Mg2ZrSc5Ru4 (I4/mmm)

Mg2ZrSc5Ru4 was built from MgSc3Ru2 (P4/mmm) by replacing 16.7% of the Sc by Zr in an ordered pattern.

How was it computed?
r2SCAN: meta-GGA DFT (VASP), gave the structure
PBEsol: plane-wave DFT (Quantum ESPRESSO), relaxed for itself
PET-MAD-S 1.6: machine-learned potential, relaxed for itself

Computing times, on virtual CPUs of a shared Intel Xeon server
Method | k-points | One run
r2SCAN (VASP) | 7×7×7 | not given
PBEsol (Quantum ESPRESSO) | 7×7×7 | 3.7 min on 8 CPUs
rMS-RPBEl (VASP) | 7×7×7 | not given
PET-MAD-S 1.6 | n/a | under 1 s on 1 CPU
One run is the wall time to compute the 12-atom cell from scratch, at fixed geometry with those k-points, plus any analysis of its bands, orbitals and charges, which differs between methods.

The density of states is a broadened average over interpolated bands, and can be 20% or more from the value at the Fermi level itself.

Where are the atoms?
The crystal is tetragonal (I4/mmm). Its primitive cell in fractional coordinates:
a, b, c = 4.59, 4.59, 11.32 Å; α, β, γ = 101.7°, 101.7°, 90°
Mg 0.25 0.75 0.5
Mg 0.75 0.25 0.5
Zr 0 0 0
Sc 0.5 0.5 0
Sc 0.145 0.145 0.29
Sc 0.6437 0.6437 0.2874
Sc 0.3563 0.3563 0.7126
Sc 0.855 0.855 0.71
Ru 0.0756 0.5756 0.1513
Ru 0.5756 0.0756 0.1513
Ru 0.4244 0.9244 0.8487
Ru 0.9244 0.4244 0.8487

What does the calculation predict?
Property | Method and value
Formation energy (eV/atom) | r2SCAN gives −0.531, PBEsol gives −0.461, PET-MAD-S 1.6 gives −0.535
Volume per atom (Å³) | r2SCAN gives 19.04, PBEsol gives 18.50, PET-MAD-S 1.6 gives 19.12
Bulk modulus (GPa) | PET-MAD-S 1.6 gives 76
Density of states within 0.4 eV of E_F (states/eV per atom) | r2SCAN gives 0.47, PBEsol gives 0.51

It has no band gap in r2SCAN, and the states at the Fermi level are mainly Sc d and Ru d.

What is known of its stability?
At 0 K, PET-MAD-S 1.6 finds no imaginary vibration in a supercell of 48 atoms. Its r2SCAN energy of mixing from MgSc3Ru2 and MgZr3Ru2 in the P4/mmm structure is −37 meV/atom.